Computed properties of SrAlSiO4F (C2/c)

This crystal was built from CaAlSiO4F (C2/c) by replacing Ca by Sr.

We optimised the atoms and lattice with plane-wave r2SCAN in our DFT code, keeping the symmetry. We then ran the hybrid HSE06 (VASP) and the hybrid DD-RSH-CAM+SOC (our DFT code) on the result. For comparison we relaxed it with PBEsol (our DFT code).

Computing times, on virtual CPUs of a shared AMD EPYC server
Method | k-points | One run
r2SCAN (our DFT code) | 5×5×4 | 59 s on 1 CPU
PBEsol (our DFT code) | 5×5×4 | 35 s on 1 CPU
r2SCAN+D3(BJ)-ATM (our DFT code) | 5×5×4 | 27 s on 1 CPU
HSE06 (VASP) | 3×3×2 | not given
DD-RSH-CAM+SOC (our DFT code) | 3×3×2 | 4.7 min on 2 CPUs
HSE06+BSE (VASP) | 4×4×3 | not given
One run is the wall time to compute the 16-atom cell from scratch, at fixed geometry with those k-points, plus any analysis of its bands, orbitals and charges, which differs between methods. One run of DD-RSH-CAM+SOC (our DFT code) leaves out the run for its permittivity. The time of a method with +BSE in its name includes its semilocal bands and screening, but not the run whose gap it borrows.

DD-RSH-CAM is a range-separated dielectric-dependent hybrid on PBE, with full exact exchange at short range and a share 1/ε∞ at long range. Its range is here the published mean, and isn't fitted. By the cell's electronic permittivity in r2SCAN, 1/ε∞ is 35.8%.

The crystal is monoclinic, C2/c (No. 15), with a = 6.581 Å, b = 8.700 Å, c = 7.000 Å, β = 114.1°. Its sites are O 8f (0.091, 0.200, 0.109), 8f (0.302, 0.075, 0.599); F 4e (0, 0.059, 3/4); Al 4a (0, 0, 0); Si 4e (0, 0.309, 1/4); Sr 4e (0, 0.664, 1/4). Sr has 1 F at 2.41 and 6 O at 2.45 to 2.61 Å; Al has 2 F at 1.82 and 4 O at 1.90 to 1.93 Å; Si has 4 O at 1.64 to 1.65 Å.

Property | Method and value
Band gap (eV) | r2SCAN gives 5.88, HSE06 gives 6.97, PBEsol gives 5.03, DD-RSH-CAM+SOC gives 9.43
Formation energy (eV/atom) | r2SCAN gives −3.394, PBEsol gives −3.186
Volume per atom (Å³) | r2SCAN gives 11.43, PBEsol gives 11.43
Mean static permittivity | r2SCAN gives 8.8, PBEsol gives 9.3
Bulk modulus (GPa) | PBEsol gives 132
Harmonic-mean electron mass (m_e) | r2SCAN gives 0.444, PBEsol gives 0.430
Long-wavelength refractive index | r2SCAN gives 1.67, PBEsol gives 1.73
Shear modulus (GPa) | PBEsol gives 61
Debye temperature from elasticity (K) | PBEsol gives 570

In r2SCAN the gap is nearly direct; the valence edge is mainly O p; the conduction edge is mainly Sr s and O s. Excitons were added by the Bethe-Salpeter equation (HSE06+BSE, in VASP), on PBEsol bands moved rigidly to the gap of HSE06. The equation's k-mesh and limited bands can put its refractive index 5% off, or 10% near the absorption edge. HSE06's gap is often 1 to 3 eV too narrow in a wide-gap crystal, and about 1 eV in a thin film, which puts the excitons too low by as much, and an index up to 15% too high. In HSE06+BSE, the mean refractive index at 589 nm is 1.75.

At 0 K, r2SCAN finds no imaginary vibration at the zone centre.